Relaxed structures: La2Pd4CuGa3

One point defect at a time was put into La2Pd4CuGa3: Ga-on-Pd antisite (site 2 of 3); Pd vacancy (site 3 of 3). The perfect cell has 30 atoms. Its lattice was held, and the atoms relaxed.

La2Pd4CuGa3 (P-4m2), relaxed in r2SCAN:
{"group": "P-4m2", "cell": {"a": 4.35, "c": 10.204}, "sites": [["Cu", "1c", 0.5, 0.5, 0.5], ["Ga", "1d", 0, 0, 0.5], ["Ga", "2g", 0, 0.5, 0.1246], ["La", "2g", 0, 0.5, 0.7449], ["Pd", "1a", 0, 0, 0], ["Pd", "1b", 0.5, 0.5, 0], ["Pd", "2g", 0, 0.5, 0.3698]]}

A neutral Ga-on-Pd antisite (site 2 of 3) in La2Pd4CuGa3 (P-4m2), 30-atom cell, relaxed in r2SCAN:
{"group": "C222", "cell": {"a": 6.151, "b": 18.454, "c": 10.204}, "sites": [["Cu", "2c", 0, 0.5, 0.5], ["Cu", "4h", 0, 0.1765, 0.5], ["Ga", "2b", 0, 0.5, 0], ["Ga", "2d", 0, 0, 0.5], ["Ga", "4h", 0, 0.3252, 0.5], ["Ga", "4k", 0.25, 0.25, 0.1096], ["Ga", "8l", 0.2452, 0.0804, 0.8641], ["La", "4k", 0.25, 0.25, 0.7551], ["La", "8l", 0.2471, 0.416, 0.2598], ["Pd", "2a", 0, 0, 0], ["Pd", "4g", 0, 0.1607, 0], ["Pd", "4g", 0, 0.3395, 0], ["Pd", "4k", 0.25, 0.25, 0.3531], ["Pd", "8l", 0.2477, 0.0876, 0.6196]]}

A neutral Ga-on-Pd antisite (site 2 of 3) in La2Pd4CuGa3 (P-4m2), 30-atom cell, relaxed in PBEsol:
{"group": "C222", "cell": {"a": 6.018, "b": 18.053, "c": 10.365}, "sites": [["Cu", "2c", 0, 0.5, 0.5], ["Cu", "4h", 0, 0.1788, 0.5], ["Ga", "2b", 0, 0.5, 0], ["Ga", "2d", 0, 0, 0.5], ["Ga", "4h", 0, 0.3223, 0.5], ["Ga", "4k", 0.25, 0.25, 0.1047], ["Ga", "8l", 0.2422, 0.079, 0.8584], ["La", "4k", 0.25, 0.25, 0.759], ["La", "8l", 0.2476, 0.4143, 0.2648], ["Pd", "2a", 0, 0, 0], ["Pd", "4g", 0, 0.1581, 0], ["Pd", "4g", 0, 0.3443, 0], ["Pd", "4k", 0.25, 0.25, 0.3445], ["Pd", "8l", 0.249, 0.0887, 0.6202]]}

A neutral Pd vacancy (site 3 of 3) in La2Pd4CuGa3 (P-4m2), 30-atom cell, relaxed in r2SCAN:
29
Lattice="4.3497 4.3497 0 -8.6995 4.3497 0 0 0 10.204" pbc="T T T"
Ga 2.175 4.35 1.244
Ga -6.471 4.292 1.314
Ga -2.228 4.408 1.314
La 0 2.175 2.449
La 0.081 6.454 2.708
La -4.431 6.596 2.708
Pd -2.18 4.318 3.838
Pd 2.175 4.35 3.826
Pd -6.519 4.382 3.838
Ga -0.003 0.277 5.149
Ga 0.003 4.073 5.149
Cu -1.697 2.169 5.208
Cu 1.697 2.181 5.208
Ga -4.35 4.35 5.156
Cu -2.175 6.525 5.152
Pd 0.185 6.389 6.25
Pd -4.535 6.66 6.25
La -6.513 4.341 7.564
La 2.175 4.35 7.645
La -2.186 4.359 7.564
Ga -4.368 2.192 8.803
Ga -4.332 6.507 8.803
Ga 0 2.175 9.02
Pd -4.35 4.35 10.145
Pd -2.175 6.525 10.131
Pd -2.233 2.215 10.19
Pd -0.044 4.411 10.197
Pd -6.466 6.485 10.19
Pd -4.306 8.638 10.197

A neutral Pd vacancy (site 3 of 3) in La2Pd4CuGa3 (P-4m2), 30-atom cell, relaxed in PBEsol:
29
Lattice="4.2551 4.2551 0 -8.5102 4.2551 0 0 0 10.365" pbc="T T T"
Ga 2.128 4.255 1.287
Ga -6.328 4.198 1.358
Ga -2.182 4.312 1.358
La 0 2.128 2.497
La 0.072 6.317 2.772
La -4.327 6.449 2.772
Pd -2.131 4.221 3.868
Pd -6.379 4.289 3.868
Pd 2.128 4.255 3.854
Ga -0.003 0.271 5.242
Ga 0.003 3.984 5.242
Ga -4.255 4.255 5.244
Cu -2.128 6.383 5.233
Cu -1.693 2.12 5.301
Cu 1.693 2.136 5.301
Pd 0.171 6.25 6.383
Pd -4.427 6.515 6.383
La -6.372 4.246 7.666
La -2.138 4.264 7.666
La 2.128 4.255 7.76
Ga -4.273 2.142 8.916
Ga -4.237 6.368 8.916
Ga 0 2.128 9.113
Pd -4.255 4.255 10.3
Pd -2.128 6.383 10.293
Pd -2.186 2.166 10.351
Pd -0.042 4.313 10.356
Pd -6.325 6.344 10.351
Pd -4.213 8.452 10.356
